Relaxed structures: SrCr2As2

A uniaxial stress strained SrCr2As2 along [001]. Positive strain is tensile. Indices refer to the conventional cell of the ordered crystal (I4/mmm). The atoms and the rest of the lattice relaxed, so that the only stress is the imposed one.

SrCr2As2 (I4/mmm), spin-polarized, relaxed in PBE (VASP):
{"group": "I4/mmm", "cell": {"a": 3.926, "c": 13.104}, "sites": [["As", "4e", 0, 0, 0.3669], ["Cr", "4d", 0, 0.5, 0.25], ["Sr", "2a", 0, 0, 0]]}

SrCr2As2 (I4/mmm), spin-polarized, relaxed in r2SCAN (VASP) (doubtful: it relaxed to a cell whose proportions differ from the given one's by over 8%):
{"group": "I4/mmm", "cell": {"a": 4.124, "c": 12.314}, "sites": [["As", "4e", 0, 0, 0.3677], ["Cr", "4d", 0, 0.5, 0.25], ["Sr", "2a", 0, 0, 0]]}

SrCr2As2 (I4/mmm), +1.2% uniaxial strain along [001], spin-polarized, relaxed in PBE (VASP):
{"group": "I4/mmm", "cell": {"a": 3.909, "c": 13.261}, "sites": [["As", "4e", 0, 0, 0.3665], ["Cr", "4d", 0, 0.5, 0.25], ["Sr", "2a", 0, 0, 0]]}

SrCr2As2 (I4/mmm), +1.2% uniaxial strain along [001], spin-polarized, relaxed in r2SCAN (VASP) (doubtful: it relaxed to a cell whose proportions differ from the given one's by over 8%):
{"group": "I4/mmm", "cell": {"a": 4.101, "c": 12.465}, "sites": [["As", "4e", 0, 0, 0.3678], ["Cr", "4d", 0, 0.5, 0.25], ["Sr", "2a", 0, 0, 0]]}

SrCr2As2 (I4/mmm), +2.4% uniaxial strain along [001], spin-polarized, relaxed in PBE (VASP):
{"group": "I4/mmm", "cell": {"a": 3.894, "c": 13.419}, "sites": [["As", "4e", 0, 0, 0.3661], ["Cr", "4d", 0, 0.5, 0.25], ["Sr", "2a", 0, 0, 0]]}

SrCr2As2 (I4/mmm), +2.4% uniaxial strain along [001], spin-polarized, relaxed in r2SCAN (VASP) (doubtful: it relaxed to a cell whose proportions differ from the given one's by over 8%):
{"group": "I4/mmm", "cell": {"a": 4.078, "c": 12.613}, "sites": [["As", "4e", 0, 0, 0.3679], ["Cr", "4d", 0, 0.5, 0.25], ["Sr", "2a", 0, 0, 0]]}

SrCr2As2 (I4/mmm), +3.6% uniaxial strain along [001], spin-polarized, relaxed in PBE (VASP):
{"group": "I4/mmm", "cell": {"a": 3.878, "c": 13.576}, "sites": [["As", "4e", 0, 0, 0.3657], ["Cr", "4d", 0, 0.5, 0.25], ["Sr", "2a", 0, 0, 0]]}

SrCr2As2 (I4/mmm), +3.6% uniaxial strain along [001], spin-polarized, relaxed in r2SCAN (VASP) (doubtful: it relaxed to a cell whose proportions differ from the given one's by over 8%):
{"group": "I4/mmm", "cell": {"a": 4.057, "c": 12.761}, "sites": [["As", "4e", 0, 0, 0.368], ["Cr", "4d", 0, 0.5, 0.25], ["Sr", "2a", 0, 0, 0]]}

SrCr2As2 (I4/mmm), +3.6% uniaxial strain along [001], other dimensions held, spin-polarized, relaxed in PBE (VASP):
{"group": "I4/mmm", "cell": {"a": 3.926, "c": 13.576}, "sites": [["As", "4e", 0, 0, 0.365], ["Cr", "4d", 0, 0.5, 0.25], ["Sr", "2a", 0, 0, 0]]}

SrCr2As2 (I4/mmm), +3.6% uniaxial strain along [001], other dimensions held, spin-polarized, relaxed in r2SCAN (VASP) (doubtful: it relaxed to a cell whose proportions differ from the given one's by over 8%):
{"group": "I4/mmm", "cell": {"a": 4.123, "c": 12.761}, "sites": [["As", "4e", 0, 0, 0.3663], ["Cr", "4d", 0, 0.5, 0.25], ["Sr", "2a", 0, 0, 0]]}
